Relaxed structures: BaCu2Al3

One point defect at a time was put into BaCu2Al3: Cu vacancy; Ba vacancy. The perfect cell has 24 atoms. Its lattice was held, and the atoms relaxed.

A neutral Cu vacancy in BaCu2Al3 (Cmcm), 24-atom cell, relaxed in r2SCAN:
23
Lattice="0 -8.1014 0 -5.4523 4.0507 -5.1788 5.4523 4.0507 -5.1788" pbc="T T T"
Ba -0.039 1.223 -9.053
Al 0.015 4.657 -9.044
Cu 2.153 4.038 -7.769
Cu -2.138 4.052 -7.788
Al -3.214 -2.217 -6.473
Al 3.252 -2.197 -6.484
Ba 0.027 -1.179 -6.485
Al 2.188 1.847 -6.495
Al -2.225 1.914 -6.455
Al -0.027 3.473 -6.454
Cu -3.281 0 -5.179
Cu 3.322 0 -5.179
Cu 2.138 4.051 -5.179
Al -0.027 -3.473 -3.904
Al -2.225 -1.914 -3.903
Al 2.188 -1.847 -3.863
Ba 0.027 1.179 -3.872
Al -3.214 2.217 -3.885
Al 3.252 2.197 -3.873
Cu -2.138 -4.052 -2.57
Cu 2.153 -4.038 -2.589
Al 0.015 -4.657 -1.314
Ba -0.039 -1.223 -1.305

A neutral Cu vacancy in BaCu2Al3 (Cmcm), 24-atom cell, relaxed in PBEsol:
23
Lattice="0 -8.0493 0 -5.3934 4.0247 -5.1466 5.3934 4.0247 -5.1466" pbc="T T T"
Ba -0.047 1.22 -8.992
Al 0.023 4.621 -8.994
Cu -2.119 4.02 -7.748
Cu 2.134 4.02 -7.723
Al -3.177 -2.246 -6.412
Al 3.228 -2.196 -6.446
Ba 0.03 -1.17 -6.449
Al 2.145 1.825 -6.449
Al -2.194 1.888 -6.419
Al -0.038 3.472 -6.411
Cu -3.232 0 -5.147
Cu 3.28 0 -5.147
Cu 2.118 4.025 -5.147
Al -0.038 -3.472 -3.882
Al -2.194 -1.888 -3.874
Al -3.177 2.246 -3.881
Al 2.145 -1.825 -3.845
Ba 0.03 1.17 -3.844
Al 3.228 2.196 -3.847
Cu 2.134 -4.02 -2.57
Cu -2.119 -4.02 -2.545
Al 0.023 -4.621 -1.3
Ba -0.047 -1.22 -1.301

A neutral Ba vacancy in BaCu2Al3 (Cmcm), 24-atom cell, relaxed in r2SCAN:
{"group": "Imm2", "cell": {"a": 10.358, "b": 10.905, "c": 8.101}, "sites": [["Al", "2a", 0, 0, 0.8154], ["Al", "2b", 0, 0.5, 0.2925], ["Al", "4c", 0.2459, 0, 0.9515], ["Al", "4d", 0, 0.2047, 0.6075], ["Al", "4d", 0, 0.2858, 0.1097], ["Al", "8e", 0.2467, 0.1994, 0.1467], ["Ba", "2b", 0, 0.5, 0.7263], ["Ba", "4c", 0.2349, 0, 0.5084], ["Cu", "8e", 0.1251, 0.3065, 0.3766], ["Cu", "8e", 0.1268, 0.1993, 0.873]]}

A neutral Ba vacancy in BaCu2Al3 (Cmcm), 24-atom cell, relaxed in PBEsol:
{"group": "Imm2", "cell": {"a": 10.293, "b": 10.787, "c": 8.049}, "sites": [["Al", "2a", 0, 0, 0.5439], ["Al", "2b", 0, 0.5, 0.0669], ["Al", "4c", 0.2471, 0.5, 0.1982], ["Al", "4d", 0, 0.2129, 0.3577], ["Al", "4d", 0, 0.2968, 0.8555], ["Al", "8e", 0.2467, 0.3023, 0.3985], ["Ba", "2a", 0, 0, 0.9761], ["Ba", "4c", 0.2371, 0.5, 0.7614], ["Cu", "8e", 0.125, 0.1945, 0.6266], ["Cu", "8e", 0.1268, 0.3, 0.1228]]}
